Relaxed structures: LaRu2Si2

In LaRu2Si2, every La atom was replaced by Y or Lu. Each began in the structure of LaRu2Si2, and the atoms and the lattice relaxed within its symmetry.

LaRu2Si2 (I4/mmm), relaxed in LAK (VASP):
{"group": "I4/mmm", "cell": {"a": 4.265, "c": 10.07}, "sites": [["La", "2a", 0, 0, 0], ["Ru", "4d", 0, 0.5, 0.25], ["Si", "4e", 0, 0, 0.3586]]}

YRu2Si2 (I4/mmm), relaxed in LDA (GPAW):
{"group": "I4/mmm", "cell": {"a": 4.11, "c": 9.438}, "sites": [["Ru", "4d", 0, 0.5, 0.25], ["Si", "4e", 0, 0, 0.3691], ["Y", "2a", 0, 0, 0]]}

YRu2Si2 (I4/mmm), relaxed in LAK (VASP):
{"group": "I4/mmm", "cell": {"a": 4.198, "c": 9.573}, "sites": [["Ru", "4d", 0, 0.5, 0.25], ["Si", "4e", 0, 0, 0.3677], ["Y", "2a", 0, 0, 0]]}

LuRu2Si2 (I4/mmm), relaxed in LAK (VASP):
{"group": "I4/mmm", "cell": {"a": 4.171, "c": 9.44}, "sites": [["Lu", "2a", 0, 0, 0], ["Ru", "4d", 0, 0.5, 0.25], ["Si", "4e", 0, 0, 0.3701]]}

LuRu2Si2 (I4/mmm), held on the lattice of LaRu2Si2, relaxed in LDA (GPAW):
{"group": "I4/mmm", "cell": {"a": 4.174, "c": 9.797}, "sites": [["Lu", "2a", 0, 0, 0], ["Ru", "4d", 0, 0.5, 0.25], ["Si", "4e", 0, 0, 0.3666]]}

LuRu2Si2 (I4/mmm), held on the lattice of LaRu2Si2, relaxed in LAK (VASP):
{"group": "I4/mmm", "cell": {"a": 4.265, "c": 10.069}, "sites": [["Lu", "2a", 0, 0, 0], ["Ru", "4d", 0, 0.5, 0.25], ["Si", "4e", 0, 0, 0.3644]]}
